Au4SnSiS6 (Cm)

Au4SnSiS6 was derived from Cu2SiS3 (Cmc21) by replacing 50% of the Si by Sn in an ordered pattern, then replacing Cu by Au.

Method
Structure relaxed by r2SCAN in our DFT code. Also run on that structure: G0W0@r2SCAN (VASP).

Computing times, on virtual CPUs of a shared AMD EPYC server
Method | k-points | One run
r2SCAN (our DFT code) | 4×4×4 | 1.9 min on 1 CPU
r2SCAN+SOC (our DFT code) | 4×4×4 | 2.4 min on 2 CPUs
TM (VASP) | 4×4×4 | not given
HISS (our DFT code) | 3×3×3 | 1.7 min on 2 CPUs
G0W0@r2SCAN (VASP) | 2×2×2 | not given
evGW0@r2SCAN (VASP) | 2×2×2 | not given
One run is the wall time to compute the 12-atom cell from scratch, at fixed geometry with those k-points, plus any analysis of its bands, orbitals and charges, which differs between methods. Semilocal runs correct the energies, forces and stresses of HISS (our DFT code) for a coarse k-mesh, and a single run's time leaves them out.

An atom moved by 1.5 Å as the cell relaxed, so its bonds may not be those that it was built with. The cell's proportions changed by 27% as it relaxed. The G0W0@r2SCAN gap is rough, as its basis and k-mesh aren't fully converged. The formation energy's elemental references include the S8 molecule.

Structure
{"space_group": "Cm (No. 8)", "abc_angstrom": [7.976, 12.364, 6.171], "angles": [90, 90.61, 90], "sites": [["Sn", "2a", 0.6388, 0, 0.5881], ["Si", "2a", 0.3499, 0, 0.0799], ["S", "2a", 0.6028, 0, 0.1912], ["S", "2a", 0.358, 0, 0.7304], ["S", "4b", 0.2942, 0.3344, 0.6545], ["S", "4b", 0.2228, 0.1478, 0.1605], ["Au", "4b", 0.4987, 0.3619, 0.9161], ["Au", "4b", 0.0095, 0.134, 0.4125]]}

Properties
Method | Band gap (eV) | Formation energy (eV/atom) | Volume per atom (Å³)
r2SCAN | 1.36 | −0.326 | 25.36
G0W0@r2SCAN | 2.22 | n/a | n/a

In r2SCAN the valence edge is mainly Au d and S p; the conduction edge is mainly S p and Sn s. The self-consistent evGW0@r2SCAN in the program VASP gives a band gap of 2.35 eV. Local-orbital PBEsol in the program SIESTA disagrees on the volume per atom, giving 22.10 Å³. The machine-learned potential SevenNet-0+D3(BJ) disagrees on the volume per atom, giving 22.34 Å³. The hybrid HSE06 in our DFT code has no result, as it relaxes the crystal to another structure.

Stability
At 0 K, r2SCAN finds no imaginary vibration at the zone centre.